Relaxed structures: Ca2IrInN

In Ca2IrInN, a fraction x of the In atoms was replaced by Ga. Every composition used one cell of 10 atoms with 2 of these sites, and the atoms and the lattice relaxed.

Ca2IrInN (P4/mmm), relaxed in r2SCAN (our DFT code):
{"group": "P4/mmm", "cell": {"a": 5.104, "c": 3.808}, "sites": [["Ca", "2e", 0, 0.5, 0.5], ["In", "1c", 0.5, 0.5, 0], ["Ir", "1a", 0, 0, 0], ["N", "1b", 0, 0, 0.5]]}

Ca2IrInN (P4/mmm), relaxed in PBEsol (our DFT code):
{"group": "P4/mmm", "cell": {"a": 5.036, "c": 3.8}, "sites": [["Ca", "2e", 0, 0.5, 0.5], ["In", "1c", 0.5, 0.5, 0], ["Ir", "1a", 0, 0, 0], ["N", "1b", 0, 0, 0.5]]}

Ca2IrInN (P4/mmm), relaxed in LDA (VASP):
{"group": "P4/mmm", "cell": {"a": 4.948, "c": 3.804}, "sites": [["Ca", "2e", 0, 0.5, 0.5], ["In", "1c", 0.5, 0.5, 0], ["Ir", "1a", 0, 0, 0], ["N", "1b", 0, 0, 0.5]]}

Ca2IrInN (P4/mmm), relaxed in rMS-RPBEl (VASP):
{"group": "P4/mmm", "cell": {"a": 5.212, "c": 3.809}, "sites": [["Ca", "2e", 0, 0.5, 0.5], ["In", "1c", 0.5, 0.5, 0], ["Ir", "1a", 0, 0, 0], ["N", "1b", 0, 0, 0.5]]}

Ca2IrInN (P4/mmm), relaxed in r2SCAN+SOC (our DFT code):
{"group": "P4/mmm", "cell": {"a": 5.105, "c": 3.808}, "sites": [["Ca", "2e", 0, 0.5, 0.5], ["In", "1c", 0.5, 0.5, 0], ["Ir", "1a", 0, 0, 0], ["N", "1b", 0, 0, 0.5]]}

Ca2IrInN (P4/mmm), relaxed in HSE06 (our DFT code):
{"group": "P4/mmm", "cell": {"a": 5.141, "c": 3.78}, "sites": [["Ca", "2e", 0, 0.5, 0.5], ["In", "1c", 0.5, 0.5, 0], ["Ir", "1a", 0, 0, 0], ["N", "1b", 0, 0, 0.5]]}

Ca2IrInN (P4/mmm), relaxed in rev-vdW-DF2 (CP2K):
{"group": "P4/mmm", "cell": {"a": 5.104, "c": 3.821}, "sites": [["Ca", "2e", 0, 0.5, 0.5], ["In", "1c", 0.5, 0.5, 0], ["Ir", "1a", 0, 0, 0], ["N", "1b", 0, 0, 0.5]]}

Ca4Ir2InGaN2 (I4/mmm), relaxed in PBEsol (our DFT code):
{"group": "I4/mmm", "cell": {"a": 7.056, "c": 7.579}, "sites": [["Ca", "8f", 0.25, 0.25, 0.25], ["Ga", "2a", 0, 0, 0], ["In", "2b", 0, 0, 0.5], ["Ir", "4c", 0, 0.5, 0], ["N", "4d", 0, 0.5, 0.25]]}

Ca4Ir2InGaN2 (I4/mmm), relaxed in LDA (VASP):
{"group": "I4/mmm", "cell": {"a": 6.94, "c": 7.584}, "sites": [["Ca", "8f", 0.25, 0.25, 0.25], ["Ga", "2a", 0, 0, 0], ["In", "2b", 0, 0, 0.5], ["Ir", "4c", 0, 0.5, 0], ["N", "4d", 0, 0.5, 0.25]]}

Ca4Ir2InGaN2 (I4/mmm), relaxed in rMS-RPBEl (VASP):
{"group": "I4/mmm", "cell": {"a": 7.288, "c": 7.61}, "sites": [["Ca", "8f", 0.25, 0.25, 0.25], ["Ga", "2a", 0, 0, 0], ["In", "2b", 0, 0, 0.5], ["Ir", "4c", 0, 0.5, 0], ["N", "4d", 0, 0.5, 0.25]]}

Ca4Ir2InGaN2 (I4/mmm), relaxed in r2SCAN+SOC (our DFT code):
{"group": "I4/mmm", "cell": {"a": 7.147, "c": 7.597}, "sites": [["Ca", "8f", 0.25, 0.25, 0.25], ["Ga", "2a", 0, 0, 0], ["In", "2b", 0, 0, 0.5], ["Ir", "4c", 0, 0.5, 0], ["N", "4d", 0, 0.5, 0.25]]}

Ca4Ir2InGaN2 (I4/mmm), relaxed in HSE06 (our DFT code):
{"group": "I4/mmm", "cell": {"a": 7.187, "c": 7.554}, "sites": [["Ca", "8f", 0.25, 0.25, 0.25], ["Ga", "2a", 0, 0, 0], ["In", "2b", 0, 0, 0.5], ["Ir", "4c", 0, 0.5, 0], ["N", "4d", 0, 0.5, 0.25]]}

Ca4Ir2InGaN2 (I4/mmm), relaxed in HISS (our DFT code):
{"group": "I4/mmm", "cell": {"a": 7.198, "c": 7.512}, "sites": [["Ca", "8f", 0.25, 0.25, 0.25], ["Ga", "2a", 0, 0, 0], ["In", "2b", 0, 0, 0.5], ["Ir", "4c", 0, 0.5, 0], ["N", "4d", 0, 0.5, 0.25]]}

Ca4Ir2InGaN2 (I4/mmm), relaxed in rev-vdW-DF2 (CP2K):
{"group": "I4/mmm", "cell": {"a": 7.151, "c": 7.621}, "sites": [["Ca", "8f", 0.25, 0.25, 0.25], ["Ga", "2a", 0, 0, 0], ["In", "2b", 0, 0, 0.5], ["Ir", "4c", 0, 0.5, 0], ["N", "4d", 0, 0.5, 0.25]]}

Ca2IrGaN (P4/mmm), relaxed in r2SCAN (our DFT code):
{"group": "P4/mmm", "cell": {"a": 5.001, "c": 3.787}, "sites": [["Ca", "2e", 0, 0.5, 0.5], ["Ga", "1c", 0.5, 0.5, 0], ["Ir", "1a", 0, 0, 0], ["N", "1b", 0, 0, 0.5]]}

Ca2IrGaN (P4/mmm), relaxed in PBEsol (our DFT code):
{"group": "P4/mmm", "cell": {"a": 4.942, "c": 3.777}, "sites": [["Ca", "2e", 0, 0.5, 0.5], ["Ga", "1c", 0.5, 0.5, 0], ["Ir", "1a", 0, 0, 0], ["N", "1b", 0, 0, 0.5]]}

Ca2IrGaN (P4/mmm), relaxed in LDA (VASP):
{"group": "P4/mmm", "cell": {"a": 4.865, "c": 3.778}, "sites": [["Ca", "2e", 0, 0.5, 0.5], ["Ga", "1c", 0.5, 0.5, 0], ["Ir", "1a", 0, 0, 0], ["N", "1b", 0, 0, 0.5]]}

Ca2IrGaN (P4/mmm), relaxed in rMS-RPBEl (VASP):
{"group": "P4/mmm", "cell": {"a": 5.088, "c": 3.799}, "sites": [["Ca", "2e", 0, 0.5, 0.5], ["Ga", "1c", 0.5, 0.5, 0], ["Ir", "1a", 0, 0, 0], ["N", "1b", 0, 0, 0.5]]}

Ca2IrGaN (P4/mmm), relaxed in HSE06 (our DFT code):
{"group": "P4/mmm", "cell": {"a": 5.029, "c": 3.768}, "sites": [["Ca", "2e", 0, 0.5, 0.5], ["Ga", "1c", 0.5, 0.5, 0], ["Ir", "1a", 0, 0, 0], ["N", "1b", 0, 0, 0.5]]}

Ca2IrGaN (P4/mmm), relaxed in HISS (our DFT code):
{"group": "P4/mmm", "cell": {"a": 5.03, "c": 3.751}, "sites": [["Ca", "2e", 0, 0.5, 0.5], ["Ga", "1c", 0.5, 0.5, 0], ["Ir", "1a", 0, 0, 0], ["N", "1b", 0, 0, 0.5]]}
